Relaxed structures: Cs2SnI6

In Cs2SnI6, every I atom was replaced by Cl or Br. Each began in the structure of Cs2SnI6, and the atoms and the lattice relaxed within its symmetry.

Cs2SnI6 (Fm-3m), relaxed in PBE+D3(BJ) (ABINIT):
{"group": "Fm-3m", "cell": {"a": 11.631}, "sites": [["Cs", "8c", 0.25, 0.25, 0.25], ["I", "24e", 0, 0, 0.2491], ["Sn", "4a", 0, 0, 0]]}

Cs2SnCl6 (Fm-3m), relaxed in r2SCAN (GPAW):
{"group": "Fm-3m", "cell": {"a": 10.447}, "sites": [["Cl", "24e", 0, 0, 0.2348], ["Cs", "8c", 0.25, 0.25, 0.25], ["Sn", "4a", 0, 0, 0]]}

Cs2SnCl6 (Fm-3m), relaxed in LDA (SIESTA):
{"group": "Fm-3m", "cell": {"a": 10.026}, "sites": [["Cl", "24e", 0, 0, 0.2457], ["Cs", "8c", 0.25, 0.25, 0.25], ["Sn", "4a", 0, 0, 0]]}

Cs2SnBr6 (Fm-3m), relaxed in PBE+D3(BJ) (ABINIT):
{"group": "Fm-3m", "cell": {"a": 10.891}, "sites": [["Br", "24e", 0, 0, 0.2432], ["Cs", "8c", 0.25, 0.25, 0.25], ["Sn", "4a", 0, 0, 0]]}

Cs2SnBr6 (Fm-3m), relaxed in LDA (SIESTA):
{"group": "Fm-3m", "cell": {"a": 10.521}, "sites": [["Br", "24e", 0, 0, 0.25], ["Cs", "8c", 0.25, 0.25, 0.25], ["Sn", "4a", 0, 0, 0]]}

Cs2SnBr6 (Fm-3m), held on the lattice of Cs2SnI6, relaxed in r2SCAN (GPAW):
{"group": "Fm-3m", "cell": {"a": 11.844}, "sites": [["Br", "24e", 0, 0, 0.2231], ["Cs", "8c", 0.25, 0.25, 0.25], ["Sn", "4a", 0, 0, 0]]}

Cs2SnBr6 (Fm-3m), held on the lattice of Cs2SnI6, relaxed in LDA (SIESTA):
{"group": "Fm-3m", "cell": {"a": 11.331}, "sites": [["Br", "24e", 0, 0, 0.2336], ["Cs", "8c", 0.25, 0.25, 0.25], ["Sn", "4a", 0, 0, 0]]}
